Relaxed structures: Ga2CS

Films of Ga2CS with (11-20) faces were cut to different thicknesses. Each has the bulk's composition, and bare surfaces. Indices refer to the conventional cell of the ordered crystal (R3m). The in-plane lattice was held at the bulk's, and all atoms relaxed.

The (11-20) surface of Ga2CS (R3m), 5.3 Å film, relaxed in PBEsol (GPAW):
12
Lattice="6.4434 -0.0004 0 -1.9053 5.7626 0 0 0 16.5041" pbc="T T F"
S -0.761 5.061 6.314
C 3.252 2.105 6.388
Ga 5.009 2.869 6.586
Ga 3.407 0.203 6.843
S 0.235 2.154 8.252
Ga 2.623 2.86 8.252
C 2.506 4.912 8.252
Ga 4.407 5.61 8.252
Ga 3.407 0.203 9.662
Ga 5.009 2.869 9.918
C 3.252 2.105 10.116
S -0.761 5.061 10.19

The (11-20) surface of Ga2CS (R3m), 7.0 Å film, relaxed in PBEsol (GPAW):
16
Lattice="6.4434 -0.0004 0 -1.9053 5.7626 0 0 0 18.2562" pbc="T T F"
S -0.787 5.072 6.29
C 3.244 2.109 6.436
Ga 4.99 2.887 6.607
Ga 3.353 0.227 6.964
Ga 4.321 5.614 8.145
S 0.208 2.16 8.21
Ga 2.645 2.921 8.219
C 2.447 4.94 8.289
Ga 3.598 0.04 10.037
C 3.399 2.058 9.967
S -0.745 5.041 10.046
Ga 5.274 2.733 10.112
Ga 2.4 3.108 11.292
Ga 5.943 0.006 11.65
C 2.291 4.99 11.821
S 0.166 2.191 11.966

The (11-20) surface of Ga2CS (R3m), 8.8 Å film, relaxed in PBEsol (GPAW):
20
Lattice="6.4434 -0.0004 0 -1.9053 5.7626 0 0 0 20.0083" pbc="T T F"
S -0.792 5.079 6.263
C 3.198 2.125 6.455
Ga 4.941 2.907 6.575
Ga 3.338 0.248 6.976
Ga 4.324 5.628 8.118
S 0.19 2.172 8.168
Ga 2.625 2.92 8.278
C 2.456 4.948 8.283
Ga 3.668 0.065 10.004
C 3.327 2.08 10.004
Ga 5.216 2.714 10.004
S -0.765 5.03 10.004
Ga 2.625 2.92 11.73
C 2.456 4.948 11.725
S 0.19 2.172 11.841
Ga 4.324 5.628 11.891
Ga 3.338 0.248 13.033
Ga 4.941 2.907 13.433
C 3.198 2.125 13.553
S -0.792 5.079 13.745

The (11-20) surface of Ga2CS (R3m), 10.5 Å film, relaxed in PBEsol (GPAW):
24
Lattice="6.4434 -0.0004 0 -1.9053 5.7626 0 0 0 21.7604" pbc="T T F"
S -0.814 5.084 6.247
C 3.179 2.131 6.475
Ga 4.921 2.915 6.567
Ga 3.314 0.25 6.987
S 0.189 2.176 8.139
Ga 4.29 5.637 8.092
Ga 2.617 2.938 8.293
C 2.428 4.961 8.301
Ga 3.647 0.068 10.049
C 3.35 2.089 10.008
Ga 5.23 2.724 9.974
S -0.768 5.04 9.964
Ga 2.694 2.95 11.711
S 0.185 2.159 11.796
C 2.397 4.97 11.753
Ga 4.277 5.605 11.786
Ga 3.57 0.057 13.467
C 3.381 2.08 13.459
S -0.764 5.058 13.621
Ga 5.243 2.756 13.669
Ga 2.362 3.132 14.774
Ga 5.874 0.033 15.194
C 2.226 5.012 15.286
S 0.139 2.203 15.513
